Relaxed structures: Au5Sn4

Films of Au5Sn4 with (001) faces were cut to different thicknesses. Each has the bulk's composition, and bare surfaces. The in-plane lattice was held at the bulk's, and all atoms relaxed.

The (001) surface of Au5Sn4 (I4/m), 4.1 Å film, relaxed in PBEsol:
18
Lattice="10.2107 0 0 0 10.2107 0 0 0 15.0263" pbc="T T F"
Au 5.105 5.105 6.019
Sn 3.947 2.33 6.223
Sn 7.881 3.947 6.223
Sn 2.33 6.264 6.223
Sn 6.264 7.881 6.223
Au 1.951 0.785 7.073
Au 9.426 1.951 7.073
Au 0.785 8.26 7.073
Au 8.26 9.426 7.073
Au 5.89 3.154 7.953
Au 3.154 4.321 7.953
Au 7.056 5.89 7.953
Au 4.321 7.056 7.953
Sn 7.435 1.159 8.804
Sn 1.159 2.775 8.804
Sn 9.052 7.435 8.804
Sn 2.775 9.052 8.804
Au 0 0 9.007

The (001) surface of Au5Sn4 (I4/m), 6.1 Å film, relaxed in PBEsol:
27
Lattice="10.2107 0 0 0 10.2107 0 0 0 17.0527" pbc="T T F"
Au 5.105 5.105 6.098
Au 1.426 1.426 6.653
Au 8.785 1.426 6.653
Au 1.426 8.785 6.653
Au 8.785 8.785 6.653
Sn 3.273 3.273 6.845
Sn 6.937 3.273 6.845
Sn 3.273 6.938 6.845
Sn 6.938 6.937 6.845
Au 0 0 8.526
Sn 3.125 0 8.526
Sn 7.086 0 8.526
Au 5.105 1.974 8.526
Sn 0 3.125 8.526
Au 1.974 5.105 8.526
Au 8.237 5.105 8.526
Sn 0 7.086 8.526
Au 5.105 8.237 8.526
Sn 3.273 3.273 10.208
Sn 6.937 3.273 10.208
Sn 3.273 6.938 10.208
Sn 6.938 6.937 10.208
Au 1.426 1.426 10.4
Au 8.785 1.426 10.4
Au 1.426 8.785 10.4
Au 8.785 8.785 10.4
Au 5.105 5.105 10.955

The (001) surface of Au5Sn4 (I4/m), 8.1 Å film, relaxed in PBEsol:
36
Lattice="10.2107 0 0 0 10.2107 0 0 0 19.079" pbc="T T F"
Au 5.105 5.105 5.831
Sn 3.619 3.003 6.756
Sn 7.207 3.619 6.756
Sn 3.003 6.592 6.756
Sn 6.592 7.207 6.756
Au 1.608 1.254 6.977
Au 8.956 1.608 6.977
Au 1.254 8.602 6.977
Au 8.602 8.956 6.977
Sn 6.564 0.437 8.009
Sn 0.437 3.647 8.009
Sn 9.774 6.564 8.009
Sn 3.647 9.774 8.009
Au 0 0 8.814
Au 5.486 2.836 8.794
Au 2.836 4.724 8.794
Au 7.375 5.486 8.794
Au 4.724 7.375 8.794
Au 2.269 0.381 10.285
Au 9.83 2.269 10.285
Au 5.105 5.105 10.265
Au 0.381 7.941 10.285
Au 7.941 9.83 10.285
Sn 4.669 1.459 11.07
Sn 8.752 4.669 11.07
Sn 1.459 5.542 11.07
Sn 5.542 8.752 11.07
Au 6.36 3.497 12.102
Au 3.497 3.851 12.102
Au 6.714 6.36 12.102
Au 3.851 6.714 12.102
Sn 8.109 1.487 12.323
Sn 1.487 2.102 12.323
Sn 8.724 8.109 12.323
Sn 2.102 8.724 12.323
Au 0 0 13.248
